Crystal record: Mn5Co3B8 (Cm)

This crystal was derived from FeB (Pnma) by replacing 37.5% of the Fe by Co in an ordered pattern, then replacing Fe by Mn.

The geometry is from r2SCAN (VASP, 520 eV cutoff) under symmetry constraints. Values from PBEsol (VASP) and the machine-learned potential PET-OMat-S follow a separate relaxation.

Computing times, on virtual CPUs of a shared Intel Xeon server
Method | k-points | One run
r2SCAN (VASP) | 6×6×6 | not given
r2SCAN (GPAW) | 6×6×6 | 33 min on 8 CPUs
PBEsol (VASP) | 6×6×6 | not given
PET-OMat-S | n/a | under 1 s on 1 CPU
PBEsol+DMFT (w2dynamics) | 8×8×6 | not given
One run is the wall time to compute the 16-atom cell from scratch, at fixed geometry with those k-points, plus any analysis of its bands, orbitals and charges, which differs between methods. DMFT's k-points and times are for primitive cells, which can have fewer atoms, and one run covers its bands and all the iterations of its loop.

r2SCAN tends to overstate a metal's moments. The formation energy's elemental references include antiferromagnetic fcc Mn. The density of states is a broadened average over interpolated bands, and can be 20% or more from the value at the Fermi level itself. Bulk Mn5Co3B8 was computed with parallel spins. At its relaxed geometry under PBEsol, one antiparallel start ends about 55 meV per magnetic atom higher, and no other order was tried. That test may not hold for r2SCAN, which finds much larger moments. A review of the runs doubts the density of states, as the average over energy may be far from the value at the Fermi level itself, and can even change the other way.

Monoclinic, Cm (No. 8), with a = 8.032 Å, b = 5.928 Å, c = 5.446 Å, β = 90.3°
B 2a (0.430, 0, 0.961), 2a (0.931, 0, 0.965), 4b (0.312, 0.251, 0.029), 4b (0.186, 0.251, 0.538), 2a (0.572, 0, 0.469), 2a (0.067, 0, 0.469)
Co 2a (0.185, 0, 0.821), 2a (0.683, 0, 0.823), 2a (0.818, 0, 0.321)
Mn 4b (0.063, 0.252, 0.178), 4b (0.437, 0.250, 0.678), 2a (0.317, 0, 0.325)

Property | r2SCAN | PBEsol | PET-OMat-S
Formation energy (eV/atom) | −0.358 | −0.484 | −0.428
Spin moment per atom (μB) | 0.70 | 0.58 | n/a
Volume per atom (Å³) | 8.10 | 7.88 | 8.14
Bulk modulus (GPa) | n/a | n/a | 244
Density of states within 0.4 eV of E_F (states/eV per atom) | 0.45 | 0.69 | n/a

It has no band gap in r2SCAN, and the states at the Fermi level are mainly Mn d and Co d. Dynamical mean-field theory (PBEsol+DMFT in w2dynamics; U = 7.3 eV and J = 0.88 eV on Co d; U = 6 eV and J = 0.76 eV on Mn d) describes the paramagnet at 600 K. Such results depend on U and J. The paramagnet is a metal whose carriers scatter off the localised d electrons of Mn, so no mass enhancement is given. It has unscreened d moments of up to 1.6 μB.

At 0 K, PET-OMat-S finds no imaginary vibration at the zone centre.